Relaxed structures from a DFT study of Mg on Ti's site in TiO2 (I41/amd)

They can include metastable forms and reference structures, such as a clean host or a free molecule. Learned potentials proposed many of the starting structures, and made any amorphous part.

A periodic cell (MgO48Ti23), relaxed in HSE06:
72
Lattice="0 0 9.58 -7.5551 7.5551 0 -9.4438 -1.8888 4.79" pbc="T T T"
Ti -3.706 2.859 1.225
Ti -7.559 6.583 1.202
O -5.639 2.86 1.615
O -9.454 6.619 1.638
O -7.529 2.731 3.132
O -3.784 2.843 3.197
O -7.597 6.547 3.212
O -11.303 6.585 3.228
Ti -9.407 2.554 3.376
Ti -5.67 -0.934 3.617
Ti -5.629 2.82 3.596
Ti -9.455 6.875 3.574
O -9.426 0.882 3.974
O -5.633 0.937 4.029
O -1.882 1.03 3.952
O -13.196 4.728 4.031
O -5.689 4.707 4.025
O -9.328 4.343 4.278
O -9.588 3.268 5.264
O -9.455 -1.086 5.538
O -9.436 6.679 5.511
O -5.715 -0.942 5.589
O -5.66 2.841 5.583
O -13.215 2.868 5.579
Mg -9.419 0.809 6.011
Ti -5.698 0.954 6.025
Ti -13.245 4.741 6.012
Ti -5.675 4.71 5.995
Ti -1.889 1.065 6.06
Ti -9.452 4.964 6.194
O -3.755 0.964 6.434
O -11.351 1.075 6.436
O -15.122 4.703 6.442
O -7.491 0.999 6.452
O -7.56 4.739 6.456
O -11.354 4.863 6.474
O -5.624 0.918 8.005
O -1.865 0.921 7.966
O -13.247 4.716 8.005
O -9.45 4.747 8.04
O -5.638 4.694 7.987
O -9.434 0.968 8.09
Ti -11.273 1.083 8.329
Ti -7.588 0.917 8.36
Ti -3.797 0.98 8.4
Ti -15.152 4.707 8.415
Ti -7.496 4.664 8.419
Ti -11.406 4.787 8.427
O -7.575 -0.969 8.803
O -7.499 2.802 8.793
O -3.735 2.849 8.815
O -11.348 2.891 8.802
O -7.523 6.54 8.779
O -11.329 6.636 8.847
O -7.498 0.915 10.375
O -11.37 0.973 10.37
O -3.745 0.967 10.398
O -15.12 4.712 10.375
O -11.351 4.744 10.394
O -7.56 4.678 10.365
Ti -7.559 -0.94 10.787
Ti -7.459 2.795 10.756
Ti -11.38 2.874 10.784
Ti -11.336 6.645 10.809
O -9.437 2.757 11.107
O -9.433 -0.926 11.184
O -5.648 -0.93 11.231
O -13.239 2.863 11.192
O -11.333 2.819 12.708
O -7.544 -0.984 12.766
Ti -9.422 -1.039 13.21
Ti -13.201 2.853 13.193

A periodic cell (MgO48Ti23, charge -2), relaxed in HSE06:
72
Lattice="0 0 9.58 -7.5551 7.5551 0 -9.4438 -1.8888 4.79" pbc="T T T"
Ti -3.743 2.828 1.228
Ti -7.558 6.644 1.166
O -5.678 2.837 1.629
O -9.45 6.603 1.608
O -7.562 2.849 3.173
O -3.812 2.832 3.21
O -11.337 6.618 3.172
O -7.551 6.634 3.168
Ti -5.673 -0.935 3.593
Ti -9.442 2.782 3.618
Ti -5.666 2.83 3.592
Ti -9.44 6.608 3.596
O -9.439 0.944 3.882
O -5.685 0.941 4.017
O -1.908 0.953 4.01
O -13.217 4.721 4.012
O -5.675 4.728 4.012
O -9.439 4.757 3.976
O -9.448 -1.017 5.52
O -9.451 2.904 5.522
O -5.661 -0.95 5.57
O -13.237 2.839 5.57
O -5.663 2.838 5.576
O -9.451 6.623 5.555
Mg -9.444 0.943 5.987
Ti -5.7 0.946 6.021
Ti -1.888 0.944 5.987
Ti -13.22 4.72 5.987
Ti -9.438 4.685 5.954
Ti -5.663 4.724 5.986
O -3.764 0.949 6.42
O -15.105 4.717 6.407
O -11.337 4.739 6.406
O -7.55 4.74 6.398
O -11.404 0.949 6.457
O -7.484 0.947 6.456
O -5.629 0.935 7.998
O -1.879 0.919 7.96
O -13.22 4.716 7.962
O -9.446 4.689 7.958
O -5.66 4.699 7.961
O -9.443 0.94 8.093
Ti -11.291 0.938 8.358
Ti -3.783 0.947 8.382
Ti -7.608 0.951 8.359
Ti -15.118 4.731 8.383
Ti -11.326 4.715 8.383
Ti -7.561 4.724 8.384
O -7.529 -0.952 8.804
O -11.347 2.84 8.806
O -7.529 2.825 8.802
O -3.747 2.836 8.808
O -11.31 6.604 8.801
O -7.546 6.575 8.765
O -7.558 4.709 10.346
O -7.547 0.939 10.388
O -3.793 0.939 10.367
O -11.349 0.95 10.388
O -15.106 4.719 10.356
O -11.346 4.725 10.356
Ti -7.571 -0.926 10.778
Ti -11.315 2.814 10.777
Ti -7.554 2.833 10.778
Ti -11.333 6.606 10.777
O -9.438 -0.953 11.167
O -5.662 -0.945 11.2
O -13.224 2.845 11.199
O -9.449 2.849 11.17
O -7.547 -0.969 12.749
O -11.34 2.847 12.751
Ti -9.45 -0.901 13.197
Ti -13.217 2.826 13.173

A periodic cell (MgO48Ti23, charge -1, net moment 1 μB), relaxed in HSE06:
72
Lattice="0 0 9.58 -7.5551 7.5551 0 -9.4438 -1.8888 4.79" pbc="T T T"
Ti -3.751 2.831 1.236
Ti -7.555 6.623 1.198
O -5.694 2.841 1.65
O -9.45 6.618 1.612
O -7.595 2.775 3.198
O -3.817 2.84 3.215
O -11.337 6.633 3.179
O -7.555 6.652 3.169
Ti -5.664 -0.933 3.603
Ti -5.657 2.815 3.606
Ti -9.449 2.997 3.584
Ti -9.447 6.694 3.591
O -9.444 0.944 3.806
O -5.668 0.937 4.028
O -1.91 0.979 4.017
O -13.217 4.721 4.011
O -5.705 4.717 4.013
O -9.436 4.803 3.96
O -9.435 -1.04 5.48
O -9.456 2.927 5.481
O -5.661 -0.952 5.577
O -13.238 2.841 5.577
O -5.649 2.835 5.587
O -9.455 6.636 5.555
Mg -9.445 0.943 5.979
Ti -5.693 0.943 6.027
Ti -1.889 0.963 6
Ti -13.22 4.721 5.992
Ti -9.442 4.708 5.988
Ti -5.659 4.721 5.99
O -7.484 0.944 6.45
O -3.75 0.944 6.438
O -11.404 0.954 6.449
O -15.106 4.708 6.414
O -11.338 4.744 6.413
O -7.55 4.723 6.402
O -5.624 0.926 8.004
O -1.848 0.993 7.988
O -13.22 4.717 7.974
O -9.443 4.67 7.958
O -5.66 4.687 7.969
O -9.444 0.939 8.078
Ti -7.607 0.917 8.35
Ti -11.291 0.974 8.35
Ti -3.791 0.962 8.394
Ti -7.553 4.639 8.38
Ti -15.111 4.712 8.39
Ti -11.333 4.735 8.39
O -7.555 6.527 8.749
O -7.531 -0.959 8.81
O -11.346 2.846 8.81
O -7.527 2.797 8.808
O -3.765 2.837 8.818
O -11.282 6.613 8.803
O -7.551 4.697 10.344
O -7.572 0.931 10.391
O -3.806 0.942 10.377
O -11.322 0.959 10.39
O -15.093 4.71 10.36
O -11.359 4.734 10.36
Ti -7.565 -0.926 10.776
Ti -11.321 2.814 10.776
Ti -7.555 2.813 10.791
Ti -11.337 6.61 10.781
O -9.435 -1.018 11.158
O -5.671 -0.953 11.213
O -13.218 2.849 11.214
O -9.453 2.914 11.159
O -7.565 -0.918 12.773
O -11.321 2.8 12.773
Ti -9.442 -1.112 13.164
Ti -13.226 2.823 13.184

A periodic cell (MgO48Ti23, charge +4, net moment 2 μB), relaxed in HSE06:
72
Lattice="0 0 9.58 -7.5551 7.5551 0 -9.4438 -1.8888 4.79" pbc="T T T"
Ti -3.843 2.851 1.195
Ti -7.748 6.355 1.209
O -9.462 6.715 1.56
O -5.723 2.863 1.674
O -7.459 6.54 3.088
O -11.306 6.655 3.14
O -7.632 2.764 3.183
O -3.884 2.811 3.277
Ti -5.63 -0.962 3.581
Ti -5.779 2.811 3.615
Ti -9.524 2.856 3.628
Ti -9.481 6.64 3.601
O -9.445 4.761 3.932
O -5.706 0.924 4.005
O -1.773 0.993 3.961
O -13.191 4.719 3.989
O -9.53 0.803 4.073
O -5.714 4.684 4.08
O -5.487 -0.959 5.532
O -9.343 2.968 5.511
O -9.455 6.658 5.501
O -5.853 2.767 5.635
O -13.345 2.864 5.584
O -8.229 -0.919 5.755
Ti -5.451 0.896 5.929
Ti -1.848 0.998 5.904
Ti -12.996 4.714 5.948
Ti -9.369 4.757 5.934
Mg -9.643 1.182 6.021
Ti -5.65 4.591 6.024
O -7.733 0.187 6.242
O -15.279 5.482 6.171
O -3.742 1.011 6.332
O -11.281 4.676 6.382
O -11.481 0.924 6.496
O -7.56 4.838 6.454
O -5.735 0.954 7.84
O -13.369 4.684 7.822
O -1.932 0.893 7.916
O -5.709 4.711 8.009
O -9.463 4.778 7.982
O -9.334 1.046 8.072
Ti -11.555 0.978 8.377
Ti -3.748 0.966 8.4
Ti -11.306 4.715 8.409
Ti -7.582 4.73 8.356
Ti -7.43 0.946 8.605
Ti -15.118 4.703 8.566
O -11.351 2.845 8.777
O -7.638 2.823 8.772
O -3.801 2.837 8.819
O -11.426 6.613 8.763
O -7.617 -0.946 8.861
O -7.603 6.754 8.976
O -3.851 0.947 10.315
O -11.332 4.725 10.333
O -7.424 0.938 10.426
O -11.39 0.966 10.369
O -15.089 4.702 10.407
O -7.558 4.656 10.386
Ti -11.379 6.62 10.718
Ti -7.487 -1.012 10.837
Ti -11.34 2.818 10.789
Ti -7.607 2.782 10.862
O -5.647 -0.972 11.176
O -9.435 -0.849 11.15
O -13.263 2.797 11.207
O -9.479 2.804 11.184
O -7.536 -0.997 12.736
O -11.359 2.817 12.766
Ti -9.478 -0.855 12.996
Ti -13.27 2.838 13.183

A periodic cell (MgO48Ti23, charge +3, net moment 1 μB), relaxed in HSE06:
72
Lattice="0 0 9.58 -7.5551 7.5551 0 -9.4438 -1.8888 4.79" pbc="T T T"
Ti -3.82 2.855 1.217
Ti -7.752 6.374 1.222
O -9.475 6.723 1.573
O -5.715 2.832 1.667
O -11.319 6.638 3.135
O -7.473 6.574 3.109
O -7.612 2.77 3.195
O -3.83 2.824 3.247
Ti -5.639 -0.949 3.583
Ti -5.704 2.81 3.604
Ti -9.484 2.852 3.623
Ti -9.491 6.633 3.615
O -9.441 4.761 3.94
O -5.71 0.928 4.005
O -1.841 0.978 3.978
O -13.182 4.725 3.987
O -9.515 0.798 4.069
O -5.698 4.69 4.07
O -5.482 -0.956 5.532
O -9.328 2.965 5.507
O -9.464 6.648 5.519
O -5.825 2.782 5.623
O -13.337 2.865 5.583
O -8.196 -0.974 5.715
Ti -1.873 0.995 5.92
Ti -12.998 4.722 5.948
Ti -5.474 0.908 5.963
Mg -9.617 1.177 6.025
Ti -5.648 4.607 6.022
Ti -9.361 4.749 5.953
O -7.73 0.119 6.214
O -15.251 5.42 6.173
O -3.76 1.023 6.344
O -11.277 4.674 6.385
O -11.462 0.925 6.456
O -7.554 4.808 6.465
O -5.814 0.965 7.808
O -13.355 4.676 7.824
O -1.962 0.92 7.922
O -9.355 1.006 7.995
O -9.459 4.774 7.992
O -5.695 4.763 8.006
Ti -11.395 0.971 8.349
Ti -3.809 0.978 8.397
Ti -11.305 4.711 8.411
Ti -7.556 4.68 8.383
Ti -7.651 0.93 8.561
Ti -15.114 4.712 8.564
O -3.831 2.842 8.809
O -11.366 2.852 8.789
O -7.547 2.871 8.829
O -11.44 6.62 8.759
O -7.542 -0.963 8.872
O -7.623 6.788 9.001
O -3.854 0.956 10.312
O -11.347 4.737 10.338
O -7.594 0.937 10.415
O -11.336 0.966 10.361
O -15.097 4.7 10.407
O -7.552 4.679 10.424
Ti -11.383 6.63 10.715
Ti -7.494 -0.995 10.83
Ti -11.331 2.817 10.789
Ti -7.592 2.779 10.864
O -9.457 -0.912 11.152
O -5.657 -0.926 11.171
O -13.252 2.791 11.207
O -9.475 2.852 11.189
O -7.54 -0.997 12.733
O -11.35 2.808 12.768
Ti -9.499 -0.869 12.994
Ti -13.249 2.84 13.182

A periodic cell (MgO48Ti23, charge +2), relaxed in DD-RSH-CAM:
72
Lattice="0 0 9.58 -7.5551 7.5551 0 -9.4438 -1.8888 4.79" pbc="T T T"
Ti -3.789 2.789 1.228
Ti -7.488 6.501 1.231
O -9.391 6.742 1.588
O -5.695 2.85 1.663
O -11.308 6.644 3.122
O -7.58 2.819 3.188
O -3.809 2.85 3.216
O -7.536 6.654 3.186
Ti -5.666 -0.926 3.454
Ti -9.459 2.867 3.62
Ti -5.681 2.87 3.568
Ti -9.419 6.641 3.591
O -9.501 0.915 3.934
O -5.61 0.897 4.044
O -1.845 1.005 4.012
O -9.443 4.784 3.969
O -5.688 4.707 4.072
O -13.169 4.838 4.136
O -9.427 2.945 5.512
O -9.436 6.664 5.527
O -8.73 -0.903 5.62
O -13.194 2.81 5.571
O -5.762 2.831 5.598
O -6.34 -0.854 5.694
Ti -1.833 0.976 5.929
Mg -9.62 1.052 5.929
Ti -5.47 1.082 5.955
Ti -13.241 4.556 6.036
Ti -9.463 4.742 5.961
Ti -5.692 4.75 6.049
O -7.575 -0.353 6.166
O -3.761 0.92 6.369
O -11.371 4.829 6.405
O -11.444 0.877 6.464
O -15.094 4.506 6.485
O -7.568 4.777 6.456
O -5.894 0.994 7.743
O -9.316 0.99 7.904
O -1.92 0.966 7.947
O -9.462 4.763 7.948
O -13.224 4.708 7.99
O -5.679 4.81 7.995
Ti -11.329 0.982 8.342
Ti -3.71 0.958 8.393
Ti -15.103 4.691 8.414
Ti -11.336 4.752 8.381
Ti -7.598 4.77 8.384
Ti -7.645 0.972 8.556
O -11.315 2.854 8.803
O -3.828 2.852 8.786
O -11.366 6.651 8.783
O -7.527 -0.966 8.865
O -7.559 2.896 8.857
O -7.612 6.716 8.921
O -3.826 0.957 10.307
O -11.303 4.762 10.343
O -11.334 0.974 10.361
O -7.59 0.96 10.393
O -15.115 4.704 10.396
O -7.586 4.739 10.398
Ti -7.521 -1.003 10.746
Ti -11.319 2.835 10.771
Ti -7.593 2.859 10.816
Ti -11.235 6.607 10.761
O -9.437 -0.925 11.191
O -5.652 -0.945 11.183
O -13.239 2.837 11.227
O -9.459 2.868 11.198
O -7.536 -0.941 12.688
O -11.351 2.875 12.749
Ti -9.39 -0.834 13.067
Ti -13.209 2.827 13.152

A periodic cell (MgO48Ti23), relaxed in DD-RSH-CAM:
72
Lattice="0 0 9.58 -7.5551 7.5551 0 -9.4438 -1.8888 4.79" pbc="T T T"
Ti -3.716 2.857 1.227
Ti -7.553 6.577 1.202
O -5.644 2.855 1.624
O -9.453 6.624 1.645
O -7.534 2.733 3.124
O -3.794 2.858 3.19
O -11.301 6.601 3.213
O -7.592 6.569 3.2
Ti -9.409 2.547 3.39
Ti -5.668 -0.933 3.619
Ti -5.634 2.819 3.598
Ti -9.451 6.895 3.563
O -9.428 0.877 3.99
O -5.641 0.938 4.04
O -1.888 1.044 3.962
O -13.193 4.727 4.039
O -5.699 4.712 4.035
O -9.336 4.33 4.284
O -9.571 3.269 5.266
O -9.444 -1.096 5.521
O -9.442 6.677 5.491
O -5.698 -0.944 5.58
O -5.668 2.842 5.573
O -13.208 2.865 5.567
Mg -9.422 0.771 6.024
Ti -5.698 0.954 6.026
Ti -13.242 4.741 6.01
Ti -5.673 4.715 5.992
Ti -1.889 1.068 6.055
Ti -9.452 4.966 6.185
O -3.752 0.968 6.444
O -11.359 1.049 6.452
O -7.49 0.975 6.469
O -15.115 4.693 6.45
O -7.559 4.752 6.465
O -11.351 4.855 6.484
O -5.623 0.93 7.995
O -1.864 0.92 7.952
O -13.242 4.721 7.994
O -5.641 4.689 7.976
O -9.449 4.756 8.029
O -9.435 0.973 8.08
Ti -11.272 1.083 8.331
Ti -7.593 0.923 8.367
Ti -3.802 0.981 8.403
Ti -15.144 4.711 8.412
Ti -7.5 4.669 8.417
Ti -11.398 4.783 8.427
O -7.565 -0.966 8.816
O -7.509 2.804 8.803
O -3.737 2.849 8.826
O -11.347 2.89 8.81
O -7.523 6.537 8.786
O -11.332 6.635 8.854
O -7.501 0.917 10.369
O -11.366 0.978 10.366
O -3.753 0.966 10.385
O -15.113 4.716 10.364
O -11.345 4.746 10.388
O -7.559 4.678 10.36
Ti -7.558 -0.937 10.787
Ti -7.468 2.795 10.76
Ti -11.38 2.874 10.783
Ti -11.339 6.645 10.805
O -9.441 2.765 11.127
O -9.432 -0.938 11.193
O -5.647 -0.935 11.242
O -13.238 2.865 11.199
O -11.334 2.812 12.699
O -7.542 -0.985 12.756
Ti -9.418 -1.036 13.202
Ti -13.205 2.845 13.191

A periodic cell (MgO48Ti23, charge -2), relaxed in DD-RSH-CAM:
72
Lattice="0 0 9.58 -7.5551 7.5551 0 -9.4438 -1.8888 4.79" pbc="T T T"
Ti -3.749 2.829 1.234
Ti -7.557 6.639 1.162
O -5.684 2.833 1.64
O -9.448 6.609 1.617
O -7.567 2.841 3.164
O -3.821 2.832 3.203
O -11.335 6.623 3.164
O -7.55 6.636 3.156
Ti -5.67 -0.935 3.593
Ti -9.443 2.783 3.61
Ti -5.668 2.827 3.593
Ti -9.438 6.609 3.594
O -9.441 0.943 3.888
O -5.689 0.939 4.029
O -1.9 0.958 4.021
O -13.218 4.721 4.021
O -5.679 4.725 4.022
O -9.441 4.765 3.983
O -9.445 -1.024 5.503
O -9.45 2.912 5.502
O -9.445 6.63 5.545
O -5.663 -0.95 5.561
O -13.232 2.84 5.561
O -5.667 2.838 5.568
Ti -9.44 4.692 5.95
Mg -9.444 0.944 5.987
Ti -5.695 0.947 6.025
Ti -1.887 0.945 5.99
Ti -13.22 4.721 5.988
Ti -5.665 4.723 5.987
O -3.76 0.951 6.43
O -15.104 4.718 6.414
O -11.339 4.734 6.414
O -7.551 4.73 6.406
O -11.412 0.949 6.472
O -7.476 0.945 6.473
O -9.447 4.689 7.946
O -5.62 0.937 7.992
O -1.874 0.93 7.954
O -13.22 4.718 7.954
O -5.661 4.699 7.952
O -9.443 0.941 8.088
Ti -11.29 0.94 8.362
Ti -7.606 0.947 8.363
Ti -3.779 0.949 8.383
Ti -15.119 4.727 8.381
Ti -11.324 4.718 8.381
Ti -7.562 4.72 8.381
O -7.538 -0.955 8.814
O -11.342 2.842 8.814
O -7.539 2.819 8.811
O -3.747 2.837 8.821
O -11.31 6.606 8.813
O -7.548 6.566 8.773
O -15.108 4.717 10.346
O -11.342 4.728 10.346
O -7.56 4.705 10.334
O -7.55 0.937 10.38
O -3.785 0.94 10.359
O -11.343 0.953 10.38
Ti -7.569 -0.928 10.778
Ti -11.318 2.817 10.777
Ti -7.556 2.833 10.778
Ti -11.331 6.609 10.779
O -9.436 -0.95 11.175
O -5.661 -0.945 11.209
O -13.226 2.841 11.208
O -9.452 2.843 11.175
O -7.544 -0.961 12.741
O -11.342 2.841 12.741
Ti -9.447 -0.902 13.192
Ti -13.219 2.825 13.174

A periodic cell (MgO48Ti23, charge -1, net moment 1 μB), relaxed in DD-RSH-CAM:
72
Lattice="0 0 9.58 -7.5551 7.5551 0 -9.4438 -1.8888 4.79" pbc="T T T"
Ti -3.752 2.831 1.239
Ti -7.555 6.617 1.198
O -9.45 6.619 1.621
O -5.694 2.835 1.657
O -7.597 2.8 3.185
O -3.824 2.839 3.208
O -11.338 6.638 3.169
O -7.555 6.649 3.159
Ti -5.666 -0.933 3.604
Ti -5.661 2.816 3.606
Ti -9.449 3.012 3.577
Ti -9.447 6.696 3.59
O -9.443 0.944 3.815
O -5.679 0.937 4.038
O -1.906 0.98 4.028
O -13.218 4.721 4.021
O -5.699 4.718 4.024
O -9.44 4.811 3.968
O -9.435 -1.052 5.461
O -9.456 2.94 5.462
O -9.452 6.638 5.545
O -5.661 -0.953 5.568
O -13.236 2.842 5.568
O -5.652 2.836 5.577
Mg -9.444 0.944 5.989
Ti -5.692 0.944 6.03
Ti -1.888 0.965 6
Ti -13.221 4.721 5.992
Ti -9.443 4.714 5.988
Ti -5.66 4.72 5.99
O -3.749 0.947 6.445
O -15.106 4.707 6.423
O -11.338 4.743 6.423
O -7.55 4.72 6.411
O -7.478 0.942 6.466
O -11.41 0.954 6.466
O -9.443 4.674 7.949
O -5.618 0.93 7.997
O -1.846 0.971 7.975
O -13.22 4.719 7.964
O -5.659 4.686 7.96
O -9.444 0.941 8.076
Ti -7.606 0.917 8.354
Ti -11.29 0.973 8.354
Ti -3.786 0.961 8.394
Ti -7.553 4.636 8.378
Ti -15.111 4.712 8.39
Ti -11.333 4.734 8.39
O -7.536 -0.96 8.82
O -11.345 2.847 8.82
O -7.533 2.797 8.818
O -3.758 2.838 8.828
O -7.554 6.519 8.757
O -11.292 6.612 8.814
O -7.552 4.694 10.335
O -7.569 0.929 10.383
O -3.799 0.942 10.367
O -11.324 0.96 10.383
O -15.095 4.709 10.351
O -11.355 4.735 10.351
Ti -7.563 -0.928 10.776
Ti -11.323 2.817 10.776
Ti -7.555 2.811 10.791
Ti -11.338 6.612 10.781
O -9.434 -1.017 11.165
O -5.671 -0.952 11.222
O -13.218 2.847 11.223
O -9.454 2.911 11.165
O -7.566 -0.937 12.761
O -11.321 2.819 12.761
Ti -9.441 -1.127 13.157
Ti -13.223 2.822 13.185

A periodic cell (MgO48Ti23, charge +4, net moment 2 μB), relaxed in DD-RSH-CAM:
72
Lattice="0 0 9.58 -7.5551 7.5551 0 -9.4438 -1.8888 4.79" pbc="T T T"
Ti -3.848 2.853 1.195
Ti -7.758 6.346 1.209
O -9.469 6.688 1.58
O -5.722 2.864 1.679
O -7.465 6.545 3.08
O -11.313 6.652 3.136
O -7.63 2.78 3.18
O -3.897 2.826 3.265
Ti -5.632 -0.961 3.579
Ti -5.781 2.819 3.619
Ti -9.515 2.858 3.623
Ti -9.49 6.637 3.605
O -9.451 4.77 3.947
O -5.697 0.929 4.013
O -1.812 0.995 3.976
O -13.187 4.724 3.999
O -9.523 0.805 4.071
O -5.721 4.694 4.09
O -5.498 -0.954 5.522
O -9.375 2.975 5.497
O -9.431 6.657 5.5
O -5.802 2.772 5.622
O -13.315 2.866 5.571
O -8.219 -0.936 5.735
Ti -5.429 0.9 5.918
Ti -1.846 0.996 5.91
Ti -12.992 4.723 5.942
Ti -9.373 4.759 5.939
Mg -9.677 1.197 6.001
Ti -5.648 4.608 6.026
O -7.764 0.15 6.239
O -15.296 5.472 6.167
O -3.731 0.991 6.349
O -11.281 4.703 6.401
O -11.492 0.926 6.516
O -7.558 4.795 6.462
O -5.74 0.947 7.821
O -13.382 4.684 7.804
O -1.927 0.914 7.912
O -9.323 1.04 8.05
O -5.705 4.724 7.999
O -9.456 4.763 7.978
Ti -11.577 0.979 8.387
Ti -3.737 0.964 8.405
Ti -11.294 4.714 8.41
Ti -7.573 4.696 8.358
Ti -7.414 0.935 8.607
Ti -15.124 4.704 8.557
O -11.358 2.844 8.789
O -7.618 2.812 8.797
O -3.808 2.838 8.827
O -11.41 6.613 8.775
O -7.606 -0.944 8.871
O -7.615 6.766 8.992
O -3.841 0.946 10.309
O -11.334 4.727 10.324
O -7.429 0.94 10.418
O -11.388 0.966 10.362
O -15.094 4.707 10.392
O -7.564 4.654 10.375
Ti -11.384 6.619 10.722
Ti -7.488 -1.007 10.834
Ti -11.34 2.821 10.79
Ti -7.605 2.788 10.863
O -5.648 -0.972 11.185
O -9.432 -0.86 11.161
O -13.259 2.802 11.218
O -9.476 2.806 11.192
O -7.537 -0.988 12.725
O -11.355 2.822 12.755
Ti -9.474 -0.857 12.999
Ti -13.259 2.839 13.182

A periodic cell (MgO48Ti23, charge +3, net moment 1 μB), relaxed in DD-RSH-CAM:
72
Lattice="0 0 9.58 -7.5551 7.5551 0 -9.4438 -1.8888 4.79" pbc="T T T"
Ti -3.825 2.858 1.219
Ti -7.757 6.358 1.225
O -9.48 6.695 1.59
O -5.715 2.837 1.675
O -11.324 6.647 3.132
O -7.484 6.571 3.103
O -7.611 2.785 3.189
O -3.835 2.835 3.238
Ti -5.64 -0.945 3.582
Ti -5.703 2.823 3.607
Ti -9.483 2.856 3.619
Ti -9.493 6.634 3.615
O -5.704 0.937 4.013
O -1.851 0.982 3.991
O -13.18 4.73 3.996
O -9.451 4.769 3.953
O -9.503 0.798 4.082
O -5.703 4.701 4.079
O -5.504 -0.944 5.523
O -9.366 2.975 5.495
O -9.441 6.652 5.514
O -5.774 2.79 5.609
O -13.31 2.87 5.57
O -8.197 -1.024 5.704
Ti -5.441 0.921 5.949
Ti -1.859 0.997 5.925
Ti -13.006 4.734 5.942
Mg -9.643 1.196 6.023
Ti -5.647 4.625 6.021
Ti -9.371 4.756 5.954
O -7.779 0.042 6.228
O -15.258 5.368 6.171
O -3.74 1.003 6.362
O -11.283 4.711 6.402
O -11.47 0.93 6.474
O -7.556 4.773 6.468
O -5.828 0.962 7.776
O -13.365 4.68 7.812
O -1.951 0.938 7.92
O -9.341 1.006 7.977
O -9.456 4.767 7.982
O -5.695 4.762 7.995
Ti -11.401 0.973 8.353
Ti -3.788 0.978 8.401
Ti -11.3 4.713 8.408
Ti -7.556 4.661 8.374
Ti -7.646 0.93 8.562
Ti -15.123 4.718 8.553
O -3.837 2.843 8.819
O -11.362 2.855 8.797
O -7.546 2.862 8.841
O -11.428 6.624 8.771
O -7.548 -0.963 8.885
O -7.637 6.796 9.016
O -3.842 0.956 10.306
O -11.347 4.738 10.326
O -7.585 0.937 10.409
O -11.338 0.968 10.352
O -15.101 4.704 10.394
O -7.557 4.672 10.404
Ti -11.385 6.628 10.72
Ti -7.494 -0.993 10.828
Ti -11.333 2.821 10.787
Ti -7.594 2.78 10.864
O -9.45 -0.909 11.167
O -5.656 -0.933 11.18
O -13.249 2.803 11.219
O -9.474 2.846 11.2
O -7.538 -0.988 12.725
O -11.35 2.811 12.756
Ti -9.488 -0.867 13.004
Ti -13.245 2.842 13.182

A periodic cell (MgO48Ti23, charge +1, net moment 1 μB), relaxed in HSE06:
72
Lattice="0 0 9.58 -7.5551 7.5551 0 -9.4438 -1.8888 4.79" pbc="T T T"
Ti -3.734 2.834 1.258
Ti -7.534 6.296 1.289
O -9.382 6.74 1.591
O -5.678 2.784 1.661
O -7.59 2.777 3.203
O -7.537 6.61 3.201
O -11.319 6.654 3.161
O -3.825 2.814 3.25
Ti -5.636 -0.953 3.612
Ti -5.66 2.794 3.622
Ti -9.448 3.122 3.556
Ti -9.44 6.755 3.568
O -9.431 4.858 3.886
O -5.724 0.911 4.043
O -1.92 0.995 4.022
O -13.18 4.716 4.026
O -5.694 4.688 4.028
O -9.455 0.14 4.732
O -9.442 2.997 5.421
O -9.508 6.625 5.537
O -5.681 -0.958 5.581
O -13.265 2.831 5.594
O -5.697 2.811 5.609
Ti -5.748 0.92 6.039
Ti -2.01 0.964 5.994
Ti -13.217 4.717 5.987
Ti -5.633 4.673 6.003
Ti -9.468 4.788 6.02
Mg -9.461 1.341 6.32
O -3.807 0.95 6.413
O -11.339 4.736 6.418
O -15.138 4.764 6.396
O -7.536 0.92 6.516
O -11.389 0.993 6.524
O -7.543 4.756 6.457
O -1.87 0.874 7.923
O -5.634 0.931 8.03
O -13.221 4.691 7.963
O -9.444 4.697 7.96
O -5.667 4.701 8.009
O -9.449 0.966 8.233
Ti -7.601 0.874 8.408
Ti -11.346 0.989 8.43
Ti -3.822 0.96 8.414
Ti -7.527 4.592 8.361
Ti -15.088 4.677 8.397
Ti -11.344 4.734 8.412
O -7.501 -0.991 8.802
O -7.522 2.801 8.831
O -3.71 2.834 8.827
O -11.369 2.855 8.842
O -11.317 6.608 8.81
O -7.546 6.585 8.958
O -11.358 0.948 10.44
O -7.55 0.868 10.424
O -3.769 0.952 10.371
O -15.032 4.667 10.352
O -11.296 4.741 10.384
O -7.563 4.602 10.452
Ti -7.447 -1.033 10.749
Ti -11.32 2.828 10.804
Ti -11.296 6.622 10.767
Ti -7.53 2.661 10.855
O -9.426 -1.135 11.041
O -5.625 -0.959 11.189
O -13.224 2.818 11.234
O -9.452 2.825 11.177
O -7.541 -1.042 12.716
Ti -9.437 -1.258 12.835
O -11.319 2.847 12.782
O -9.443 0.816 13.199
Ti -13.206 2.814 13.204
